Relaxed structures: LiTaO3

In LiTaO3, one Ta atom in 6 was replaced by Mo or Sn. All runs used one cell of 30 atoms, in which the atoms and the lattice relaxed.

Mo substituting for Ta in LiTaO3 (Cmcm), 1 in 6, spin-polarized, relaxed in PBEsol (VASP):
30
Lattice="0 -7.594 0 -3.2711 3.797 -5.6107 6.5413 0 -5.6101" pbc="T T T"
Li 3.277 -0.009 -11.191
Ta 3.275 -4.388 -9.822
O 3.264 1.412 -9.805
O 2.022 -3.785 -8.418
O 4.535 -3.769 -8.419
O 1.245 -0.018 -8.404
Li 3.281 0.005 -8.42
Ta 3.27 -3.181 -7.013
O 3.27 -1.387 -7.013
Ta -0.009 0.59 -6.995
O 0 2.387 -7.028
Li 0.003 -3.851 -5.657
O -2 -3.799 -5.614
O 2.006 -3.769 -5.606
O 4.519 -3.785 -5.608
O -1.257 0.007 -5.588
O 1.246 0.01 -5.593
Li 3.26 0.005 -5.606
O 5.296 -0.018 -5.621
O 3.276 -6.182 -4.221
Ta 3.266 -4.388 -4.203
O 0 -2.353 -4.208
Mo 0 -0.632 -4.208
Li -0.003 -3.851 -2.759
O 1.999 -3.799 -2.801
O -1.247 0.01 -2.823
O 1.257 0.007 -2.827
Li 3.264 -0.009 -2.835
O 0 -5.207 -1.388
Ta 0.009 0.59 -1.421

Sn substituting for Ta in LiTaO3 (Cmcm), 1 in 6, spin-polarized, relaxed in PBEsol (VASP):
30
Lattice="0 -7.5399 0 -3.2759 3.77 -5.6816 6.5737 0 -5.6945" pbc="T T T"
Ta 3.288 -4.346 -9.938
O 3.29 1.398 -9.934
O 1.263 -0.016 -8.551
O 2.042 -3.759 -8.523
O 4.552 -3.73 -8.532
Li 3.326 0.009 -8.528
Ta 3.292 -3.161 -7.112
O 3.292 -1.371 -7.112
Ta 0.006 0.585 -7.133
O 0.031 2.384 -7.134
O -1.278 0.012 -5.757
O 1.288 -0.009 -5.759
Li 0.012 -3.829 -5.725
O 4.543 -3.759 -5.701
O 2.033 -3.73 -5.691
Li -3.25 0.014 -5.676
Li 3.259 0.009 -5.696
O 5.322 -0.016 -5.672
O -2.012 -3.744 -5.638
O 3.294 -6.142 -4.289
Ta 3.297 -4.346 -4.286
O 0.005 -2.548 -4.264
Sn 0.005 -0.557 -4.264
Li 3.261 -7.526 -2.853
O 2.023 -3.744 -2.891
Li -0.001 -3.829 -2.804
O -1.277 -0.009 -2.77
O 1.289 0.012 -2.772
O -0.02 -5.156 -1.395
Ta 0.005 0.585 -1.396
